Crystal record: Al2TaC2 (Immm)

Al2TaC2 was built from Zr2TaC2 (C2/c) by replacing Zr by Al, then rearranging the Al and Ta atoms into a pattern of space group Immm.

How was it computed?
r2SCAN: meta-GGA DFT (our DFT code), gave the structure
HSE06: hybrid DFT (our DFT code), relaxed for itself
PBEsol: plane-wave DFT (our DFT code), relaxed for itself

Computing times, on virtual CPUs of a shared AMD EPYC server
Method | k-points | One run
r2SCAN (our DFT code) | 11×11×11 | 44 s on 1 CPU
r2SCAN (VASP) | 11×11×11 | not given
PBEsol (our DFT code) | 11×11×11 | 44 s on 1 CPU
r2SCAN+SOC (our DFT code) | 11×11×11 | 75 s on 1 CPU
r2SCAN-L (VASP) | 11×11×11 | not given
HSE06 (our DFT code) | 9×9×9 | 43 s on 4 CPUs
HISS (our DFT code) | 9×9×9 | 40 s on 4 CPUs
One run is the wall time to compute the 5-atom cell from scratch, at fixed geometry with those k-points, plus any analysis of its bands, orbitals and charges, which differs between methods.

The formation energy's elemental references include diamond-cubic C. HSE06 tends to make a metal's bands too wide and its moments too large, so a GGA is often nearer to measurement. The density of states is a broadened average over interpolated bands, and can be 20% or more from the value at the Fermi level itself. The k-mesh alone can make changes of about 3% in the density of states, so its trend here is hardly resolved.

What does the calculation predict?
Property | r2SCAN | HSE06 | PBEsol
Formation energy (eV/atom) | −0.001 | 0.040 | 0.081
Volume per atom (Å³) | 11.85 | 11.82 | 11.76
Bulk modulus (GPa) | n/a | 197 | 186
Density of states at E_F (states/eV per atom) | 0.35 | 0.25 | 0.40
Shear modulus (GPa) | n/a | n/a | 80

It has no band gap in r2SCAN, and the states at the Fermi level are mainly Ta d and C p. It has none in HSE06 or HISS either. The hybrid HISS in our DFT code disagrees on the shear modulus, giving 108 GPa.

What is known of its stability?
At 0 K, PBEsol finds no imaginary vibration at the zone centre, though the machine-learned potential PET-OMAD-S finds it unstable against strain.

Where are the atoms?
{"space_group": "Immm (No. 71)", "abc_angstrom": [3.093, 4.018, 9.538], "angles": [90, 90, 90], "sites": [["C", "4i", 0, 0, 0.3384], ["Al", "4j", 0.5, 0, 0.1888], ["Ta", "2d", 0, 0.5, 0]]}